In2Ga3N3Bi2 (R3m)

This crystal was built from In2Ga3As3Sb2 (R3m; itself made from GaAs by substitution) by replacing Sb by Bi, then replacing As by N.

r2SCAN: meta-GGA DFT, gave the structure
HSE06: hybrid DFT, relaxed for itself
PBEsol: plane-wave DFT, relaxed for itself

Computing times, on virtual CPUs of a shared AMD EPYC server
Method | k-points | One run
r2SCAN | 10×10×10 | 3.8 min on 1 CPU
PBEsol | 10×10×10 | 2.8 min on 1 CPU
r2SCAN+SOC | 10×10×10 | 1.9 min on 4 CPUs
HSE06 | 10×10×10 | 94 s on 16 CPUs
One run is the wall time to compute the 10-atom cell from scratch, at fixed geometry with those k-points, plus any analysis of its bands, orbitals and charges, which differs between methods.

An atom moved by 1.6 Å as the cell relaxed, so its bonds may not be those that it was built with. The cell's proportions changed by 44% as it relaxed. A machine-learned potential finds that this structure, once disturbed, distorts and gains at least 15 meV per atom. HSE06 tends to make a metal's bands too wide and its moments too large, so a GGA is often nearer to measurement. The density of states is a broadened average over interpolated bands, and can be 20% or more from the value at the Fermi level itself.

Property | Method and value
Formation energy (eV/atom) | r2SCAN gives −0.086, HSE06 gives −0.025, PBEsol gives −0.081
Volume per atom (Å³) | r2SCAN gives 19.17, HSE06 gives 18.96, PBEsol gives 18.67
Density of states at E_F (states/eV per atom) | r2SCAN gives 0.27, HSE06 gives 0.26, PBEsol gives 0.31
Highest phonon at Γ (cm⁻¹) | r2SCAN gives 695, PBEsol gives 675

It has no band gap in r2SCAN. It has none in HSE06 either.

At 0 K, r2SCAN finds it unstable, with imaginary vibration at the zone centre (down to 30i cm⁻¹).

data_In2Ga3N3Bi2
_symmetry_space_group_name_H-M 'R3m'
_symmetry_Int_Tables_number 160
_cell_length_a 3.297
_cell_length_b 3.297
_cell_length_c 61.065
_cell_angle_alpha 90
_cell_angle_beta 90
_cell_angle_gamma 120
loop_
_atom_site_label
_atom_site_fract_x
_atom_site_fract_y
_atom_site_fract_z
Ga1 0 0 0.4182
Ga2 0 0 0.7935
Ga3 0 0 0.6029
N1 0 0 0.0752
N2 0 0 0.4503
N3 0 0 0.825
In1 0 0 0.0388
In2 0 0 0.1729
Bi1 0 0 0.222
Bi2 0 0 0.6512